Relaxed structures: CsPbInCl6

The amount of Sn in CsPbInCl6 was varied, by putting it in place of one In atom in cells of 54 and 36 atoms. In each cell the atoms and the lattice relaxed.

CsPbInCl6 (P312), relaxed in r2SCAN+rVV10:
{"group": "P312", "cell": {"a": 7.137, "c": 7.314}, "sites": [["Cl", "6l", 0.2959, 0.019, 0.7041], ["Cs", "1c", "1/3", "2/3", 0], ["In", "1b", 0, 0, 0.5], ["Pb", "1f", "2/3", "1/3", 0.5]]}

Sn substituting for In in CsPbInCl6 (P312), 16.7% Sn, spin-polarized, relaxed in HSE06:
{"group": "R32", "cell": {"a": 12.525, "c": 45.281}, "sites": [["Cl", "18f", 0.0819, 0.8926, 0.6332], ["Cl", "18f", 0.0836, 0.888, 0.9659], ["Cl", "18f", 0.0841, 0.8944, 0.4673], ["Cl", "18f", 0.0842, 0.8944, 0.8004], ["Cl", "18f", 0.0852, 0.8954, 0.1342], ["Cl", "18f", 0.0892, 0.8993, 0.3014], ["Cs", "18f", 0.0002, 0.3324, 0.583], ["In", "3b", 0, 0, 0.5], ["In", "6c", 0, 0, 0.1669], ["In", "6c", 0, 0, 0.3341], ["Pb", "9d", 0, 0.6629, 0], ["Pb", "9e", 0, 0.6664, 0.5], ["Sn", "3a", 0, 0, 0]]}

Sn substituting for In in CsPbInCl6 (P312), 16.7% Sn, spin-polarized, relaxed in PBEsol:
{"group": "R32", "cell": {"a": 12.362, "c": 44.453}, "sites": [["Cl", "18f", 0.0832, 0.8924, 0.6325], ["Cl", "18f", 0.0842, 0.8873, 0.9651], ["Cl", "18f", 0.085, 0.894, 0.4666], ["Cl", "18f", 0.0855, 0.8943, 0.7997], ["Cl", "18f", 0.086, 0.8949, 0.1334], ["Cl", "18f", 0.0902, 0.8989, 0.3006], ["Cs", "18f", 0.0002, 0.3324, 0.583], ["In", "3b", 0, 0, 0.5], ["In", "6c", 0, 0, 0.1668], ["In", "6c", 0, 0, 0.334], ["Pb", "9d", 0, 0.663, 0], ["Pb", "9e", 0, 0.6664, 0.5], ["Sn", "3a", 0, 0, 0]]}

Sn substituting for In in CsPbInCl6 (P312), 16.7% Sn, spin-polarized, relaxed in r2SCAN:
{"group": "R32", "cell": {"a": 12.443, "c": 45.242}, "sites": [["Cl", "18f", 0.0833, 0.8929, 0.6329], ["Cl", "18f", 0.0852, 0.8884, 0.9656], ["Cl", "18f", 0.0858, 0.895, 0.4671], ["Cl", "18f", 0.0861, 0.8952, 0.8002], ["Cl", "18f", 0.0872, 0.8963, 0.1341], ["Cl", "18f", 0.0917, 0.9006, 0.3013], ["Cs", "18f", 0.0002, 0.332, 0.583], ["In", "3b", 0, 0, 0.5], ["In", "6c", 0, 0, 0.1669], ["In", "6c", 0, 0, 0.3342], ["Pb", "9d", 0, 0.6629, 0], ["Pb", "9e", 0, 0.6663, 0.5], ["Sn", "3a", 0, 0, 0]]}

Sn substituting for In in CsPbInCl6 (P312), 16.7% Sn, spin-polarized, relaxed in r2SCAN+rVV10:
{"group": "R32", "cell": {"a": 12.388, "c": 43.871}, "sites": [["Cl", "18f", 0.0801, 0.8902, 0.6312], ["Cl", "18f", 0.0832, 0.8871, 0.9644], ["Cl", "18f", 0.0843, 0.8939, 0.466], ["Cl", "18f", 0.0845, 0.8938, 0.7987], ["Cl", "18f", 0.0874, 0.8965, 0.1333], ["Cl", "18f", 0.0929, 0.9019, 0.3008], ["Cs", "18f", 0.0003, 0.3316, 0.583], ["In", "3b", 0, 0, 0.5], ["In", "6c", 0, 0, 0.1673], ["In", "6c", 0, 0, 0.3347], ["Pb", "9d", 0, 0.6626, 0], ["Pb", "9e", 0, 0.6662, 0.5], ["Sn", "3a", 0, 0, 0]]}

Sn substituting for In in CsPbInCl6 (P312), 25% Sn, spin-polarized, relaxed in HSE06:
36
Lattice="7.2393 -0.0004 7.5484 -3.62 6.2692 7.5484 -7.2373 -12.5354 -0.0012" pbc="T T T"
Cs -3.615 -6.25 0.004
Cl -5.744 -10.26 2.229
Cl -2.057 -4.038 2.283
Sn -3.62 -10.445 3.773
Pb -7.284 -8.329 3.773
In -0.008 -4.174 3.774
Pb -3.614 -2.092 3.774
Cl -8.192 -5.987 5.225
Cl -0.93 -6.025 5.241
Cl -5.165 -4.079 5.221
Cl -1.5 -10.264 5.318
Cl -4.842 -8.698 5.317
Cl 2.049 -4.063 5.261
Cl -1.15 -2.467 5.264
Cl -4.509 0.218 5.295
Cl 2.721 0.158 5.321
Cl -1.564 2.24 5.282
Cs -3.604 -6.253 7.548
Cs -0.013 -0.012 7.543
Cs -3.626 6.249 7.548
Cl -6.336 -6.103 9.777
Cl 0.899 -6.033 9.814
Cl -2.043 -4.011 9.809
Cl 1.178 -2.471 9.801
Cl -6.015 -2.433 9.775
Cl -2.695 0.259 9.835
Cl -2.527 -8.715 9.87
Cl 4.571 0.245 9.875
Cl 1.55 2.147 9.882
Cl -2.485 3.82 9.855
In 0.015 -4.167 11.29
Pb -3.577 -2.064 11.319
Pb 0 4.131 11.325
In 3.617 2.072 11.354
Cl -1.083 -2.415 12.763
Cl 2.453 3.777 12.836

Sn substituting for In in CsPbInCl6 (P312), 25% Sn, spin-polarized, relaxed in PBEsol:
36
Lattice="7.145 -0.0005 7.4131 -3.5729 6.1875 7.4131 -7.1429 -12.3719 -0.0011" pbc="T T T"
Cl -5.685 -10.125 2.153
Cl -2.045 -3.992 2.213
Sn -3.575 -10.308 3.706
Pb -7.189 -8.221 3.706
In -0.006 -4.12 3.706
Pb -3.567 -2.064 3.706
Cl -0.927 -5.957 5.181
Cl -8.094 -5.921 5.168
Cl -5.082 -4.027 5.164
Cl 2.039 -4.013 5.196
Cl -1.137 -2.418 5.199
Cl -4.466 0.206 5.225
Cl -1.528 2.201 5.211
Cl -1.468 -10.131 5.261
Cl -4.788 -8.572 5.258
Cl 2.676 0.142 5.258
Cs -3.556 -6.171 7.414
Cs 3.577 -6.168 7.417
Cs -0.014 -0.012 7.408
Cs -3.578 6.167 7.412
Cl -6.248 -6.033 9.564
Cl 0.904 -5.963 9.614
Cl -2.032 -3.968 9.609
Cl -5.93 -2.387 9.567
Cl 1.163 -2.421 9.6
Cl -2.649 0.242 9.629
Cl -2.448 3.783 9.644
Cl -2.488 -8.588 9.656
Cl 4.52 0.229 9.661
Cl 1.516 2.118 9.666
In 0.015 -4.112 11.095
Pb -3.532 -2.04 11.121
In 3.569 2.045 11.144
Pb 0.002 4.08 11.117
Cl -1.075 -2.37 12.572
Cl 2.421 3.745 12.629

Sn substituting for In in CsPbInCl6 (P312), 25% Sn, spin-polarized, relaxed in r2SCAN:
36
Lattice="7.192 -0.0007 7.5409 -3.5966 6.2282 7.5409 -7.1889 -12.4515 -0.0019" pbc="T T T"
Cl -5.718 -10.204 2.215
Cl -2.055 -4.023 2.27
Sn -3.596 -10.375 3.769
Pb -7.237 -8.273 3.769
In -0.009 -4.145 3.77
Pb -3.59 -2.077 3.77
Cl -0.947 -5.987 5.242
Cl -8.163 -5.944 5.222
Cl -5.115 -4.078 5.215
Cl -1.478 -10.21 5.325
Cl -4.805 -8.622 5.322
Cl 2.046 -4.049 5.264
Cl -1.137 -2.434 5.269
Cl -4.493 0.211 5.306
Cl 2.687 0.151 5.325
Cl -1.543 2.217 5.292
Cs -3.572 -6.207 7.542
Cs 3.599 -6.204 7.545
Cs -0.018 -0.011 7.535
Cs -3.601 6.2 7.538
Cl -6.277 -6.063 9.754
Cl 0.907 -5.998 9.789
Cl -2.04 -3.992 9.786
Cl -5.977 -2.399 9.755
Cl 1.169 -2.44 9.774
Cl -2.661 0.256 9.817
Cl -2.479 3.817 9.839
Cl -2.524 -8.636 9.857
Cl 4.572 0.243 9.865
Cl 1.528 2.104 9.87
In 0.017 -4.137 11.274
Pb -3.552 -2.051 11.311
In 3.593 2.056 11.348
Pb 0.001 4.104 11.31
Cl -1.057 -2.373 12.751
Cl 2.438 3.765 12.836

Sn substituting for In in CsPbInCl6 (P312), 25% Sn, spin-polarized, relaxed in r2SCAN+rVV10:
36
Lattice="7.1575 -0.0012 7.3182 -3.5798 6.198 7.3182 -7.1513 -12.3864 -0.004" pbc="T T T"
Cl -5.685 -10.133 2.094
Cl -2.04 -3.986 2.151
Sn -3.579 -10.319 3.656
Pb -7.206 -8.225 3.656
In -0.008 -4.123 3.658
Pb -3.569 -2.067 3.658
Cl -0.933 -5.958 5.133
Cl -8.141 -5.897 5.078
Cl -5.081 -4.088 5.066
Cl -1.481 -10.143 5.224
Cl -4.793 -8.588 5.217
Cl 2.036 -4.013 5.154
Cl -1.143 -2.432 5.164
Cl 2.692 0.14 5.217
Cl -4.436 0.192 5.234
Cl -1.544 2.252 5.221
Cs -3.547 -6.172 7.323
Cs 3.581 -6.165 7.328
Cs -0.025 -0.012 7.305
Cs -3.582 6.164 7.31
Cl -6.262 -6.026 9.405
Cl 0.861 -5.981 9.412
Cl -2.024 -3.924 9.416
Cl -5.929 -2.395 9.416
Cl 1.199 -2.447 9.399
Cl -2.661 0.25 9.48
Cl -2.461 3.794 9.5
Cl -2.532 -8.58 9.551
Cl 4.582 0.251 9.567
Cl 1.52 2.058 9.565
In 0.022 -4.111 10.905
Pb -3.529 -2.038 10.983
In 3.574 2.041 11.047
Pb 0.003 4.081 10.969
Cl -1.019 -2.34 12.386
Cl 2.389 3.72 12.536
